Crystal record: CrW2CN2 (Imm2)

This crystal was derived from CrNb2CN2 (Imm2; itself made from NbN by substitution) by replacing Nb by W.

Method
Structure relaxed by PBEsol in the program VASP. Also run on that structure: r2SCAN (VASP). Relaxed separately: the machine-learned potential MACE-MPA-0.

Computing times, on virtual CPUs of a shared Intel Xeon server
Method | k-points | One run
PBEsol (VASP) | 12×12×12 | 3.5 min on 4 CPUs
r2SCAN (VASP) | 12×12×12 | 5.4 min on 8 CPUs
MACE-MPA-0 | n/a | under 1 s on 1 CPU
One run is the wall time to compute the 6-atom cell from scratch, at fixed geometry with those k-points, plus any analysis of its bands, orbitals and charges, which differs between methods.

A machine-learned potential finds that this structure, once disturbed, distorts and gains at least 59 meV per atom. The formation energy's elemental references include diamond-cubic C. The density of states is a broadened average over interpolated bands, and can be 20% or more from the value at the Fermi level itself. Bulk CrW2CN2 was computed with parallel spins. At its relaxed geometry under PBEsol, the lower of two antiparallel starts ends about 20 meV per magnetic atom lower, so the moment, gap and stability given are not the ground state's.

Structure
data_CrW2CN2
_symmetry_space_group_name_H-M 'Imm2'
_symmetry_Int_Tables_number 44
_cell_length_a 2.966
_cell_length_b 4.206
_cell_length_c 9.321
_cell_angle_alpha 90
_cell_angle_beta 90
_cell_angle_gamma 90
loop_
_atom_site_label
_atom_site_fract_x
_atom_site_fract_y
_atom_site_fract_z
C1 0 0 0.319
N1 0 0 0.0162
N2 0 0 0.663
Cr1 0.5 0 0.1787
W1 0.5 0 0.4818
W2 0 0.5 0.3413

Properties
Formation energy (eV/atom): PBEsol gives −0.143, MACE-MPA-0 gives −0.124
Spin moment per atom (μB): PBEsol gives 0.41, r2SCAN gives 0.45
Volume per atom (Å³): PBEsol gives 9.69, MACE-MPA-0 gives 9.63
Density of states at E_F (states/eV per atom): PBEsol gives 0.48, r2SCAN gives 0.36

It has no band gap in PBEsol, and the states at the Fermi level are mainly W d and Cr d.

Stability
At 0 K, MACE-MPA-0 finds it unstable, with imaginary vibration at the zone centre (down to 214i cm⁻¹).